Trigonal RbMgN3O6 from first principles

This crystal was modelled from CsCaN3O6 (R3) by replacing Ca by Mg, then replacing Cs by Rb.

How was it computed?
Structure relaxed by r2SCAN in our DFT code. Also run on that structure: the hybrid HSE06 (VASP). Relaxed separately: PBEsol (our DFT code) and the machine-learned potential SevenNet-0.

Computing times, on virtual CPUs of a shared AMD EPYC server
Method | k-points | One run
r2SCAN (our DFT code) | 5×5×5 | 33 s on 1 CPU
PBEsol (our DFT code) | 5×5×5 | 23 s on 1 CPU
r2SCAN (our DFT code, second run) | 5×5×5 | 20 s on 1 CPU
TASK (VASP) | 5×5×5 | not given
HSE06 (VASP) | 3×3×3 | not given
PBE0 (our DFT code) | 3×3×3 | 44 s on 1 CPU
HSE06+BSE (VASP) | 6×6×6 | not given
SevenNet-0 | n/a | under 1 s on 1 CPU
One run is the wall time to compute the 11-atom cell from scratch, at fixed geometry with those k-points, plus any analysis of its bands, orbitals and charges, which differs between methods. The time of a method with +BSE in its name includes its semilocal bands and screening, but not the run whose gap it borrows.

Where are the atoms?
{"space_group": "R3 (No. 146, hexagonal axes)", "abc_angstrom": [7.375, 7.375, 8.814], "angles": [90, 90, 120], "sites": [["N", "9b", 0.2071, 0.3932, 0.306], ["O", "9b", 0.2175, 0.2275, 0.2973], ["O", "9b", 0.4323, 0.0634, 0.0787], ["Mg", "3a", 0, 0, 0.4614], ["Rb", "3a", 0, 0, 0.0058]]}

Mg has 3 N at 2.35 and 3 O at 2.19 Å.

What does the calculation predict?
Band gap (eV): r2SCAN gives 3.14, HSE06 gives 4.66, PBEsol gives 2.65
Formation energy (eV/atom): r2SCAN gives −0.944, PBEsol gives −0.978, SevenNet-0 gives −0.931
Volume per atom (Å³): r2SCAN gives 12.58, PBEsol gives 12.59, SevenNet-0 gives 13.90
Mean static permittivity: r2SCAN gives 6.7, PBEsol gives 7.1
Bulk modulus (GPa): PBEsol gives 33, SevenNet-0 gives 24
Harmonic-mean electron mass (m_e): PBEsol gives 3.384
Long-wavelength refractive index: r2SCAN gives 1.63, PBEsol gives 1.68

In r2SCAN the gap is direct; the valence edge is mainly O p and N p; the conduction edge is mainly N p and O p. Local-orbital LDA in the program SIESTA disagrees on the formation energy, giving −1.317 eV/atom. Excitons were added by the Bethe-Salpeter equation (HSE06+BSE, in VASP), on r2SCAN bands moved rigidly to the gap of HSE06. In tests, such excitons' binding energies lay 10 to 90% above those of published calculations. The ions are held still. In a polar crystal their screening weakens the real binding, at times severalfold if it is well under 1 eV. HSE06's gap is often 1 to 3 eV too narrow in a wide-gap crystal, and about 1 eV in a thin film, which puts the excitons too low by as much, and an index up to 15% too high. In HSE06+BSE, the lowest direct exciton's binding energy is 3.72 eV and the lowest bright exciton's energy is 3.39 eV. The binding energy counts from the smallest direct gap, and that exciton is dark or weak.

What is known of its stability?
At 0 K, r2SCAN finds no imaginary vibration at the zone centre.